Computed properties of RuW4N5 (Cm)

This crystal was modelled from NbW4N5 (Cm; itself made from WN by substitution) by replacing Nb by Ru.

The geometry is from PBE (VASP, 520 eV cutoff) under symmetry constraints. Values from the machine-learned potential PET-OMat-S follow a separate relaxation.

Computing times, on virtual CPUs of a shared server
Method | k-points | One run
PBE (VASP) | 11×5×11 | 3.5 min on 4 CPUs
SCAN (VASP) | 11×5×11 | 5 min on 4 CPUs
PET-OMat-S | n/a | under 1 s on 1 CPU
One run is the wall time to compute the 10-atom cell from scratch, at fixed geometry with those k-points, plus any analysis of its bands, orbitals and charges, which differs between methods.

An atom moved by 1.2 Å as the cell relaxed, so its bonds may not be those that it was built with. The cell's proportions changed by 40% as it relaxed. The density of states is a broadened average over interpolated bands, and can be 20% or more from the value at the Fermi level itself.

data_RuW4N5
_symmetry_space_group_name_H-M 'Cm'
_symmetry_Int_Tables_number 8
_cell_length_a 15.48
_cell_length_b 2.87
_cell_length_c 5.552
_cell_angle_alpha 90
_cell_angle_beta 109.17
_cell_angle_gamma 90
loop_
_atom_site_label
_atom_site_fract_x
_atom_site_fract_y
_atom_site_fract_z
N1 0.0775 0 0.2722
N2 0.6427 0 0.7121
N3 0.2309 0 0.1782
N4 0.9128 0 0.3217
N5 0.488 0 0.8033
Ru1 0.2675 0 0.827
W1 0.9159 0 0.9753
W2 0.5092 0 0.4436
W3 0.0969 0 0.9151
W4 0.6919 0 0.3848

At 0 K, PET-OMat-S finds no imaginary vibration in a supercell of 80 atoms.

Property | Method and value
Formation energy (eV/atom) | PBE gives −0.150, PET-OMat-S gives −0.196
Volume per atom (Å³) | PBE gives 11.65, PET-OMat-S gives 11.69
Bulk modulus (GPa) | PET-OMat-S gives 208
Density of states at E_F (states/eV per atom) | PBE gives 0.26

It has no band gap in PBE, and the states at the Fermi level are mainly Ru d and W d.